Relaxed structures: In2GaBSb4

In In2GaBSb4, a fraction x of the Sb atoms was replaced by P. Every composition used one cell of 8 atoms with 4 of these sites, and the atoms and the lattice relaxed.

In2GaBSb4 (Pmm2), relaxed in r2SCAN+SOC:
{"group": "Pmm2", "cell": {"a": 4.29, "b": 8.603, "c": 6.253}, "sites": [["B", "1b", 0, 0.5, 0.0106], ["Ga", "1a", 0, 0, 0.9937], ["In", "2h", 0.5, 0.2692, 0.5009], ["Sb", "1c", 0.5, 0, 0.7467], ["Sb", "1d", 0.5, 0.5, 0.8162], ["Sb", "2g", 0, 0.2746, 0.2155]]}

In2GaBSb4 (Pmm2), relaxed in HSE06:
{"group": "Pmm2", "cell": {"a": 4.276, "b": 8.588, "c": 6.243}, "sites": [["B", "1b", 0, 0.5, 0.0106], ["Ga", "1a", 0, 0, 0.9939], ["In", "2h", 0.5, 0.2696, 0.501], ["Sb", "1c", 0.5, 0, 0.7457], ["Sb", "1d", 0.5, 0.5, 0.817], ["Sb", "2g", 0, 0.2755, 0.2154]]}

In2GaBSb3P (Pmm2), relaxed in PBEsol:
{"group": "Pmm2", "cell": {"a": 4.118, "b": 8.337, "c": 6.085}, "sites": [["B", "1b", 0, 0.5, 0.0171], ["Ga", "1a", 0, 0, 0.9615], ["In", "2h", 0.5, 0.2488, 0.5145], ["P", "1c", 0.5, 0, 0.7506], ["Sb", "1d", 0.5, 0.5, 0.8165], ["Sb", "2g", 0, 0.2654, 0.2126]]}

In2GaBSb3P (Pmm2), relaxed in HSE06:
{"group": "Pmm2", "cell": {"a": 4.136, "b": 8.366, "c": 6.102}, "sites": [["B", "1b", 0, 0.5, 0.0166], ["Ga", "1a", 0, 0, 0.9629], ["In", "2h", 0.5, 0.2486, 0.5139], ["P", "1c", 0.5, 0, 0.7506], ["Sb", "1d", 0.5, 0.5, 0.8151], ["Sb", "2g", 0, 0.2659, 0.2135]]}

In2GaBSb2P2 (Pmm2), relaxed in PBEsol:
{"group": "Pmm2", "cell": {"a": 3.924, "b": 8.192, "c": 5.936}, "sites": [["B", "1b", 0, 0.5, 0.9816], ["Ga", "1a", 0, 0, 0.9712], ["In", "2h", 0.5, 0.2693, 0.5347], ["P", "1c", 0.5, 0, 0.7453], ["P", "1d", 0.5, 0.5, 0.8206], ["Sb", "2g", 0, 0.2741, 0.206]]}

In2GaBSb2P2 (Pmm2), relaxed in r2SCAN+SOC:
{"group": "Pmm2", "cell": {"a": 3.98, "b": 8.221, "c": 5.95}, "sites": [["B", "1b", 0, 0.5, 0.9859], ["Ga", "1a", 0, 0, 0.9707], ["In", "2h", 0.5, 0.2674, 0.5318], ["P", "1c", 0.5, 0, 0.7478], ["P", "1d", 0.5, 0.5, 0.8155], ["Sb", "2g", 0, 0.2727, 0.2082]]}

In2GaBSb2P2 (Pmm2), relaxed in HSE06:
{"group": "Pmm2", "cell": {"a": 3.986, "b": 8.21, "c": 5.931}, "sites": [["B", "1b", 0, 0.5, 0.99], ["Ga", "1a", 0, 0, 0.9706], ["In", "2h", 0.5, 0.2669, 0.5298], ["P", "1c", 0.5, 0, 0.747], ["P", "1d", 0.5, 0.5, 0.814], ["Sb", "2g", 0, 0.2729, 0.2094]]}

In2GaBSbP3 (Pmm2), relaxed in PBEsol:
{"group": "Pmm2", "cell": {"a": 3.938, "b": 7.718, "c": 5.779}, "sites": [["B", "1b", 0, 0.5, 0.0428], ["Ga", "1a", 0, 0, 0.9819], ["In", "2h", 0.5, 0.2545, 0.4849], ["P", "1c", 0.5, 0, 0.7519], ["P", "2g", 0, 0.272, 0.2129], ["Sb", "1d", 0.5, 0.5, 0.8279]]}

In2GaBSbP3 (Pmm2), relaxed in HSE06:
{"group": "Pmm2", "cell": {"a": 3.95, "b": 7.76, "c": 5.795}, "sites": [["B", "1b", 0, 0.5, 0.042], ["Ga", "1a", 0, 0, 0.982], ["In", "2h", 0.5, 0.2545, 0.4854], ["P", "1c", 0.5, 0, 0.7513], ["P", "2g", 0, 0.2721, 0.2137], ["Sb", "1d", 0.5, 0.5, 0.8265]]}

In2GaBP4 (Pmm2), relaxed in r2SCAN+SOC:
{"group": "Pmm2", "cell": {"a": 3.804, "b": 7.633, "c": 5.607}, "sites": [["B", "1b", 0, 0.5, 0.0138], ["Ga", "1a", 0, 0, 0.9933], ["In", "2h", 0.5, 0.2701, 0.5009], ["P", "1c", 0.5, 0, 0.7508], ["P", "1d", 0.5, 0.5, 0.8235], ["P", "2g", 0, 0.2783, 0.2085]]}
